Computed properties of InSbO2Te2 (Cmmm)

InSbO2Te2 was derived from InTaO2S2 (Cmmm; itself made from RuO2 by substitution) by replacing Ta by Sb, then replacing S by Te.

We optimised the atoms and lattice with plane-wave PBE in VASP, keeping the symmetry. For comparison we relaxed it with the machine-learned potential MACE-MPA-0.

Computing times, on virtual CPUs of a shared server
Method | k-points | One run
PBE (VASP) | 7×7×11 | 5.3 min on 1 CPU
SCAN (VASP) | 7×7×11 | 7.9 min on 2 CPUs
MACE-MPA-0 | n/a | 1.8 s on 1 CPU
One run is the wall time to compute the 6-atom cell from scratch, at fixed geometry with those k-points, plus any analysis of its bands, orbitals and charges, which differs between methods.

The cell's proportions changed by 48% as it relaxed. A machine-learned potential finds that this structure, once disturbed, distorts and gains at least 74 meV per atom. The density of states is a broadened average over interpolated bands, and can be 20% or more from the value at the Fermi level itself.

The crystal is orthorhombic (Cmmm). Its primitive cell in JSON:
{"lattice_angstrom": [[3.4847, -6.235, 0.0], [3.4847, 6.235, 0.0], [0.0, 0.0, 3.2329]], "species": ["O", "O", "Te", "Te", "In", "Sb"], "fractional": [[0.8014, 0.8014, 0.5], [0.1986, 0.1986, 0.5], [0.2523, 0.7477, 0.0], [0.7477, 0.2523, 0.0], [0.0, 0.0, 0.0], [0.5, 0.5, 0.5]]}

Property | PBE | MACE-MPA-0
Formation energy (eV/atom) | −0.609 | −0.736
Volume per atom (Å³) | 23.41 | 23.46
Density of states at E_F (states/eV per atom) | 0.30 | n/a

It has no band gap in PBE, and the states at the Fermi level are mainly Te p.

At 0 K, MACE-MPA-0 finds it unstable, with imaginary vibration at the zone centre (down to 60i cm⁻¹).